Relaxed structures: Ta4Ru2C3N3

Biaxial strain was applied to Ta4Ru2C3N3 in the (10-10) plane. Positive strain is tensile. The atoms and the rest of the lattice relaxed, so that the only stress is the imposed one.

Ta4Ru2C3N3 (P-62m), -3% biaxial strain in the (10-10) plane, relaxed in PBEsol (VASP):
{"group": "Amm2", "cell": {"a": 5.508, "b": 8.98, "c": 4.916}, "sites": [["C", "2a", 0, 0, 0.6685], ["C", "4d", 0, 0.169, 0.1648], ["N", "2b", 0.5, 0, 0.6538], ["N", "4e", 0.5, 0.1759, 0.1721], ["Ru", "4c", 0.2498, 0, 0.999], ["Ta", "8f", 0.2494, 0.1657, 0.5014]]}

Ta4Ru2C3N3 (P-62m), -1.5% biaxial strain in the (10-10) plane, relaxed in PBEsol (VASP):
{"group": "Amm2", "cell": {"a": 5.593, "b": 8.873, "c": 4.992}, "sites": [["C", "2a", 0, 0, 0.6655], ["C", "4d", 0, 0.1691, 0.1671], ["N", "2b", 0.5, 0, 0.6515], ["N", "4e", 0.5, 0.1759, 0.1742], ["Ru", "4c", 0.2491, 0, 0.999], ["Ta", "8f", 0.2493, 0.1662, 0.5006]]}

Ta4Ru2C3N3 (P-62m), +1.5% biaxial strain in the (10-10) plane, relaxed in PBEsol (VASP):
{"group": "Amm2", "cell": {"a": 5.764, "b": 8.693, "c": 5.144}, "sites": [["C", "2a", 0, 0, 0.6579], ["C", "4d", 0, 0.1687, 0.1707], ["N", "2b", 0.5, 0, 0.6428], ["N", "4e", 0.5, 0.176, 0.1772], ["Ru", "4c", 0.2461, 0, 0.0024], ["Ta", "8f", 0.2494, 0.1671, 0.4997]]}

Ta4Ru2C3N3 (P-62m), +3% biaxial strain in the (10-10) plane, relaxed in PBEsol (VASP):
{"group": "Amm2", "cell": {"a": 5.849, "b": 8.616, "c": 5.22}, "sites": [["C", "2a", 0, 0, 0.6537], ["C", "4d", 0, 0.1679, 0.1721], ["N", "2b", 0.5, 0, 0.6343], ["N", "4e", 0.5, 0.176, 0.1777], ["Ru", "4c", 0.2433, 0, 0.0071], ["Ta", "8f", 0.2496, 0.1676, 0.4995]]}

Ta4Ru2C3N3 (P-62m), +3% biaxial strain in the (10-10) plane, other dimensions held, relaxed in PBEsol (VASP):
{"group": "Amm2", "cell": {"a": 5.849, "b": 8.777, "c": 5.22}, "sites": [["C", "2a", 0, 0, 0.6539], ["C", "4d", 0, 0.169, 0.1718], ["N", "2b", 0.5, 0, 0.6345], ["N", "4e", 0.5, 0.1777, 0.1788], ["Ru", "4c", 0.2427, 0, 0.0054], ["Ta", "8f", 0.2495, 0.1671, 0.4999]]}
